Relaxed structures: K3ReC4N4O2

In K3ReC4N4O2, one C atom in 8 (site 1 of 2) was replaced by B or Ga. All runs used one cell of 28 atoms, in which the atoms and the lattice relaxed.

K3ReC4N4O2 (P-1), relaxed in HSE06 (our DFT code):
{"group": "P-1", "cell": {"a": 6.451, "b": 7.002, "c": 7.514, "alpha": 106.59, "beta": 110.83, "gamma": 105.6}, "sites": [["C", "2i", 0.1036, 0.4032, 0.7494], ["C", "2i", 0.326, 0.791, 0.6669], ["K", "1a", 0, 0, 0], ["K", "2i", 0.4619, 0.6656, 0.3041], ["N", "2i", 0.1595, 0.3459, 0.8826], ["N", "2i", 0.4918, 0.0569, 0.2578], ["O", "2i", 0.1521, 0.3658, 0.3911], ["Re", "1g", 0, 0.5, 0.5]]}

K3ReC4N4O2 (P-1), relaxed in PBEsol (our DFT code):
{"group": "P-1", "cell": {"a": 6.326, "b": 6.941, "c": 7.437, "alpha": 106.93, "beta": 110.61, "gamma": 105.1}, "sites": [["C", "2i", 0.1031, 0.4034, 0.7497], ["C", "2i", 0.3261, 0.7906, 0.6667], ["K", "1a", 0, 0, 0], ["K", "2i", 0.4585, 0.6655, 0.3022], ["N", "2i", 0.1588, 0.3448, 0.8855], ["N", "2i", 0.489, 0.0538, 0.2568], ["O", "2i", 0.1577, 0.3626, 0.3893], ["Re", "1g", 0, 0.5, 0.5]]}

K3ReC4N4O2 (P-1), relaxed in r2SCAN (our DFT code):
{"group": "P-1", "cell": {"a": 6.318, "b": 6.973, "c": 7.445, "alpha": 107.86, "beta": 110.11, "gamma": 104.82}, "sites": [["C", "2i", 0.1008, 0.4023, 0.7487], ["C", "2i", 0.3262, 0.7936, 0.6713], ["K", "1a", 0, 0, 0], ["K", "2i", 0.4594, 0.6651, 0.3035], ["N", "2i", 0.1554, 0.3422, 0.8809], ["N", "2i", 0.491, 0.0519, 0.2531], ["O", "2i", 0.1606, 0.3644, 0.3896], ["Re", "1g", 0, 0.5, 0.5]]}

K3ReC4N4O2 (P-1), relaxed in r2SCAN+D3(BJ) (our DFT code):
{"group": "P-1", "cell": {"a": 6.285, "b": 6.936, "c": 7.411, "alpha": 108.41, "beta": 110.13, "gamma": 104.38}, "sites": [["C", "2i", 0.0997, 0.4002, 0.748], ["C", "2i", 0.3255, 0.7963, 0.6751], ["K", "1a", 0, 0, 0], ["K", "2i", 0.4583, 0.6637, 0.3026], ["N", "2i", 0.1535, 0.3384, 0.8793], ["N", "2i", 0.4917, 0.0484, 0.249], ["O", "2i", 0.1637, 0.3648, 0.3893], ["Re", "1g", 0, 0.5, 0.5]]}

K3ReC4N4O2 (P-1), relaxed in HISS (our DFT code):
{"group": "P-1", "cell": {"a": 6.431, "b": 6.967, "c": 7.479, "alpha": 106.8, "beta": 110.93, "gamma": 105.6}, "sites": [["C", "2i", 0.1049, 0.4031, 0.7507], ["C", "2i", 0.3274, 0.7941, 0.6685], ["K", "1a", 0, 0, 0], ["K", "2i", 0.4627, 0.6642, 0.3065], ["N", "2i", 0.1606, 0.3456, 0.883], ["N", "2i", 0.4912, 0.054, 0.257], ["O", "2i", 0.1525, 0.3666, 0.3913], ["Re", "1g", 0, 0.5, 0.5]]}

B substituting for C (site 1 of 2) in K3ReC4N4O2 (P-1), 1 in 8, spin-polarized, relaxed in HSE06 (our DFT code):
28
Lattice="-3.8214 3.0972 -6.3671 4.5909 6.7047 -0.0331 4.5089 -3.7905 -6.4332" pbc="T T T"
K 5.262 6.001 -12.817
K 1.622 2.868 -10.887
O -0.063 0.652 -10.312
Re 3.032 7.891 -9.563
O 3.359 1.698 -8.94
C 6.017 2.521 -8.579
C -0.434 2.69 -8.529
K 1.735 -0.635 -8.314
C 5.042 -0.313 -8.066
N 6.738 3.288 -8.091
N 0.257 3.508 -8.085
B 3.269 6.531 -8.005
N 5.15 -1.1 -7.221
N 3.512 5.642 -7.083
K 2.678 3.047 -6.429
N 1.952 0.399 -5.673
N 0.056 7.081 -5.633
C 2.056 -0.405 -4.843
N 5.045 2.564 -4.784
C 0.179 6.29 -4.794
N -1.476 2.641 -4.747
K 3.571 6.554 -4.464
C -0.779 3.437 -4.274
C 5.728 3.354 -4.283
O 1.873 4.279 -3.913
Re 0.359 4.883 -3.214
O 5.329 5.422 -2.549
K 3.599 3.174 -1.978

B substituting for C (site 1 of 2) in K3ReC4N4O2 (P-1), 1 in 8, spin-polarized, relaxed in PBEsol (our DFT code):
28
Lattice="-3.8174 3.0418 -6.2932 4.5287 6.6729 0.0446 4.4005 -3.8126 -6.3412" pbc="T T T"
K 1.544 2.7 -10.747
O -0.242 0.565 -10.409
Re 4.725 1.017 -9.471
O 3.212 1.643 -8.745
C 5.869 2.428 -8.404
C -0.538 2.533 -8.432
K 1.724 -0.711 -7.943
C 4.901 -0.393 -7.921
N 6.578 3.208 -7.892
N 0.175 3.315 -7.934
B 3.275 6.591 -7.761
N 5.012 -1.217 -7.093
N 3.602 5.72 -6.873
K 2.699 3.172 -6.401
K 0.694 9.621 -6.289
N 0.012 6.967 -5.592
N 2.032 0.615 -5.383
N 4.946 2.39 -4.667
C 0.144 6.204 -4.712
C 2.056 -0.269 -4.618
N -1.595 2.657 -4.647
K 3.422 6.592 -4.374
C 5.589 3.249 -4.196
C -0.851 3.427 -4.17
O 1.836 4.208 -3.85
Re 6.666 4.742 -3.182
O 5.083 5.292 -2.56
K 3.522 3.036 -1.945

B substituting for C (site 1 of 2) in K3ReC4N4O2 (P-1), 1 in 8, spin-polarized, relaxed in r2SCAN (our DFT code):
28
Lattice="-3.7848 3.1056 -6.3397 4.5335 6.7182 -0.0271 4.3588 -3.739 -6.3112" pbc="T T T"
K 5.089 6.068 -12.67
K 1.512 2.909 -10.775
O -0.088 0.684 -10.218
Re 2.933 7.922 -9.461
O 3.172 1.752 -8.817
C 5.83 2.585 -8.423
C -0.5 2.713 -8.415
K 1.646 -0.589 -8.197
N 0.186 3.545 -7.98
C 4.867 -0.263 -7.946
N 6.545 3.362 -7.934
B 3.168 6.574 -7.884
N 4.982 -1.071 -7.115
N 3.436 5.677 -6.984
K 2.607 3.107 -6.374
N 1.91 0.469 -5.57
N 0.043 7.122 -5.596
C 2.012 -0.359 -4.759
N -1.467 2.647 -4.756
C 0.177 6.314 -4.767
N 4.941 2.578 -4.737
K 3.487 6.6 -4.419
C -0.772 3.452 -4.282
C 5.618 3.376 -4.231
O 1.879 4.297 -3.89
Re 0.345 4.895 -3.202
O 5.165 5.45 -2.517
K 3.532 3.194 -1.943

B substituting for C (site 1 of 2) in K3ReC4N4O2 (P-1), 1 in 8, spin-polarized, relaxed in r2SCAN+D3(BJ) (our DFT code):
28
Lattice="-3.7688 3.1059 -6.307 4.5362 6.7047 -0.047 4.3141 -3.6795 -6.2336" pbc="T T T"
K 1.497 2.944 -10.697
O -0.082 0.724 -10.134
Re 4.67 1.212 -9.425
Re 2.93 7.936 -9.412
O 3.128 1.793 -8.739
C 5.78 2.641 -8.324
C -0.522 2.742 -8.334
K 1.618 -0.533 -8.13
C 4.828 -0.218 -7.871
N 0.162 3.577 -7.901
N 6.499 3.419 -7.841
B 3.152 6.574 -7.848
N 4.946 -1.034 -7.048
N 3.415 5.671 -6.954
K 0.757 9.795 -6.353
K 2.578 3.123 -6.323
N 0.062 7.139 -5.564
N 1.877 0.506 -5.517
N -1.431 2.64 -4.763
C 1.991 -0.328 -4.714
N 4.932 2.596 -4.73
C 0.193 6.322 -4.744
K 3.488 6.593 -4.402
C -0.739 3.447 -4.288
C 5.613 3.393 -4.227
O 1.899 4.305 -3.87
O 5.142 5.456 -2.505
K 3.523 3.21 -1.925

B substituting for C (site 1 of 2) in K3ReC4N4O2 (P-1), 1 in 8, spin-polarized, relaxed in HISS (our DFT code):
28
Lattice="-3.8063 3.1043 -6.3247 4.5832 6.6496 -0.0734 4.5137 -3.7289 -6.3696" pbc="T T T"
K 5.272 6.021 -12.749
K 1.629 2.885 -10.794
O -0.042 0.69 -10.218
Re -1.536 1.238 -9.46
O 3.37 1.724 -8.888
C 6.017 2.573 -8.522
C -0.404 2.738 -8.465
K 1.758 -0.552 -8.3
C 5.055 -0.269 -8.003
N 6.737 3.335 -8.05
N 0.295 3.542 -8.033
B 3.28 6.525 -7.976
N 5.164 -1.05 -7.167
N 3.509 5.625 -7.052
K 2.666 3.019 -6.369
N 1.91 0.385 -5.648
N 0.054 7.054 -5.63
C 2.042 -0.396 -4.815
N 5.03 2.554 -4.759
C 0.178 6.27 -4.798
N -1.445 2.608 -4.744
K 3.594 6.49 -4.406
C 5.722 3.335 -4.275
C -0.759 3.406 -4.279
O 1.877 4.274 -3.905
Re 0.363 4.864 -3.218
O 5.338 5.393 -2.541
K 3.586 3.175 -2.011

Ga substituting for C (site 1 of 2) in K3ReC4N4O2 (P-1), 1 in 8, spin-polarized, relaxed in HSE06 (our DFT code):
28
Lattice="-4.1535 3.4503 -6.5314 4.4525 6.6286 -0.1182 4.6315 -3.8395 -6.2554" pbc="T T T"
K 4.925 6.212 -12.813
K 1.396 3.25 -10.987
O -0.467 1.255 -10.594
O 3.23 1.681 -8.851
C -0.716 3.244 -8.745
C 5.922 2.403 -8.502
N 0.059 3.979 -8.288
Ga 3.063 6.813 -8.075
C 4.948 -0.33 -8.047
K 1.953 -0.87 -7.93
N 6.728 3.026 -7.947
N 5.108 -1.099 -7.193
N 3.754 5.557 -7.021
K 2.558 3.151 -6.48
N -0.334 7.129 -5.774
N 1.74 0.648 -5.567
N -1.787 2.686 -4.891
C -0.159 6.343 -4.938
C 1.913 -0.174 -4.768
N 4.929 2.596 -4.74
C -1.095 3.491 -4.423
K 3.369 6.54 -4.443
C 5.561 3.474 -4.318
O 1.582 4.317 -4.083
Re 0.072 4.918 -3.366
Re 2.226 -1.63 -3.23
O 5.185 5.52 -2.538
K 3.364 3.222 -2.12

Ga substituting for C (site 1 of 2) in K3ReC4N4O2 (P-1), 1 in 8, spin-polarized, relaxed in r2SCAN (our DFT code):
28
Lattice="-4.0616 3.4393 -6.4598 4.3952 6.5761 -0.1596 4.5448 -3.7501 -6.1562" pbc="T T T"
K 4.846 6.255 -12.671
K 1.418 3.265 -10.812
O -0.369 1.23 -10.352
O 3.103 1.735 -8.826
C -0.656 3.278 -8.576
C 5.792 2.479 -8.39
N 0.134 4.011 -8.131
K 1.851 -0.739 -7.991
C 4.833 -0.262 -7.953
Ga 2.986 6.83 -7.894
N 6.587 3.119 -7.83
N 4.992 -1.029 -7.089
N 3.697 5.528 -6.918
K 2.533 3.132 -6.434
N -0.26 7.131 -5.771
N 1.729 0.616 -5.546
N -1.698 2.624 -4.958
C -0.102 6.319 -4.948
C 1.933 -0.185 -4.725
N 4.85 2.587 -4.698
C -1.03 3.448 -4.476
K 3.342 6.517 -4.38
C 5.489 3.462 -4.268
O 1.621 4.289 -4.059
Re 0.08 4.89 -3.383
Re 2.2 -1.592 -3.128
O 5.077 5.553 -2.535
K 3.32 3.223 -2.116

Ga substituting for C (site 1 of 2) in K3ReC4N4O2 (P-1), 1 in 8, spin-polarized, relaxed in PBEsol (VASP):
28
Lattice="-4.0313 3.3782 -6.4088 4.4008 6.5701 -0.1236 4.5875 -3.8065 -6.2213" pbc="T T T"
K 4.951 6.111 -12.655
K 1.487 3.181 -10.812
O -0.342 1.173 -10.448
O 3.178 1.662 -8.787
C -0.617 3.18 -8.614
C 5.881 2.365 -8.413
N 0.176 3.912 -8.143
C 4.918 -0.348 -7.961
K 1.955 -0.867 -7.923
Ga 3.128 6.784 -7.889
N 6.684 3.011 -7.848
N 5.079 -1.119 -7.087
N 3.791 5.482 -6.887
K 2.561 3.105 -6.428
N -0.238 7.072 -5.714
N 1.668 0.611 -5.586
N -1.716 2.596 -4.852
C -0.088 6.263 -4.873
C 1.879 -0.202 -4.76
N 4.859 2.536 -4.698
C -1.03 3.423 -4.373
K 3.321 6.475 -4.375
C 5.498 3.43 -4.275
O 1.644 4.231 -4.027
Re 0.105 4.848 -3.312
Re 2.204 -1.611 -3.211
O 5.091 5.501 -2.515
K 3.37 3.181 -2.084

Ga substituting for C (site 1 of 2) in K3ReC4N4O2 (P-1), 1 in 8, spin-polarized, relaxed in HISS (our DFT code):
28
Lattice="-4.1536 3.4559 -6.4987 4.4291 6.5779 -0.1351 4.6135 -3.7973 -6.1871" pbc="T T T"
K 4.874 6.217 -12.728
K 1.378 3.245 -10.897
O -0.479 1.287 -10.5
O 3.197 1.678 -8.797
C -0.728 3.28 -8.67
C 5.879 2.423 -8.429
N 0.041 4.015 -8.228
C 4.917 -0.316 -7.978
Ga 3.022 6.79 -8.017
K 1.928 -0.815 -7.877
N 6.677 3.042 -7.88
N 5.08 -1.075 -7.128
N 3.722 5.547 -6.983
K 2.556 3.145 -6.437
N -0.354 7.101 -5.761
N 1.727 0.662 -5.516
N -1.774 2.654 -4.903
C -0.175 6.317 -4.937
C 1.905 -0.152 -4.724
N 4.911 2.573 -4.708
C -1.093 3.455 -4.434
K 3.361 6.485 -4.408
C 5.536 3.445 -4.29
O 1.569 4.303 -4.068
Re 0.058 4.89 -3.367
Re 2.218 -1.608 -3.18
O 5.154 5.489 -2.523
K 3.337 3.23 -2.123
